Tetragonal Ta2AgPt5 from first principles

This crystal was derived from Ta2AgAl5 (P4/mmm; itself made from W2CuAl5 by substitution) by replacing Al by Pt.

Method
We optimised the atoms and lattice with plane-wave r2SCAN in our DFT code, keeping the symmetry. For comparison we relaxed it with the hybrid HSE06 (our DFT code).

Computing times, on virtual CPUs of a shared AMD EPYC server
Method | k-points | One run
r2SCAN (our DFT code) | 10×10×5 | 65 s on 1 CPU
r2SCAN (VASP) | 10×10×5 | not given
r2SCAN+rVV10+SOC (our DFT code) | 10×10×5 | 79 s on 2 CPUs
HSE06 (our DFT code) | 8×8×4 | 51 s on 6 CPUs
One run is the wall time to compute the 8-atom cell from scratch, at fixed geometry with those k-points, plus any analysis of its bands, orbitals and charges, which differs between methods.

HSE06 tends to make a metal's bands too wide and its moments too large, so a GGA is often nearer to measurement.

Structure
data_Ta2AgPt5
_symmetry_space_group_name_H-M 'P4/mmm'
_symmetry_Int_Tables_number 123
_cell_length_a 3.976
_cell_length_b 3.976
_cell_length_c 7.953
_cell_angle_alpha 90
_cell_angle_beta 90
_cell_angle_gamma 90
loop_
_atom_site_label
_atom_site_fract_x
_atom_site_fract_y
_atom_site_fract_z
Pt1 0 0.5 0.2511
Pt2 0.5 0.5 0
Ag1 0 0 0.5
Ta1 0 0 0
Ta2 0.5 0.5 0.5

Properties
Method | Formation energy (eV/atom) | Volume per atom (Å³)
r2SCAN | −0.600 | 15.71
HSE06 | −0.693 | 15.62

It has no band gap in r2SCAN, and the states at the Fermi level are mainly Ta d and Pt d. It has none in HSE06 either. The force field EAM has no result, as it relaxes the crystal to another structure.

Stability
At 0 K, PBEsol in our DFT code finds no imaginary vibration in a supercell of 144 atoms, though the machine-learned potential SevenNet-0 finds it unstable, with imaginary vibration in a supercell of 32 atoms (down to 44i cm⁻¹).